SrPd2PAs (P4mm)

The starting structure is that of BaPd2As2 (P4/mmm), with half of the As replaced by P and Ba replaced by Sr in one ordered arrangement.

The geometry is from PBE (VASP, 450 eV cutoff) under symmetry constraints. Single-point runs followed with r2SCAN (GPAW). Values from the machine-learned potential PET-OMat-S follow a separate relaxation.

Computing times, on virtual CPUs of a shared server
Method | k-points | One run
PBE (VASP) | 9×9×7 | not given
r2SCAN (GPAW) | 9×9×7 | 3.8 min on 4 CPUs
PET-OMat-S | n/a | under 1 s on 1 CPU
One run is the wall time to compute the 5-atom cell from scratch, at fixed geometry with those k-points, plus any analysis of its bands, orbitals and charges, which differs between methods.

The density of states is a broadened average over interpolated bands, and can be 20% or more from the value at the Fermi level itself. The formation energy's elemental references include orthorhombic P. The k-mesh alone can make changes of about 3% in the density of states, so its trend here is hardly resolved.

The crystal is tetragonal (P4mm). Its primitive cell in POSCAR format:
SrPd2PAs
1.0
4.2685 0 0
0 4.2685 0
0 0 5.3729
P As Sr Pd
1 1 1 2
Direct
0.5 0.5 0.743
0.5 0.5 0.2292
0 0 0.9966
0.5 0 0.5156
0 0.5 0.5156

Property | PBE | PET-OMat-S | r2SCAN
Formation energy (eV/atom) | −0.782 | −0.785 | n/a
Bulk modulus (GPa) | 71 | 80 | n/a
Density of states within 0.4 eV of E_F (states/eV per atom) | 0.40 | n/a | 0.34
Shear modulus (GPa) | 34 | 32 | n/a

At 0 K, PBE finds no imaginary vibration at the zone centre.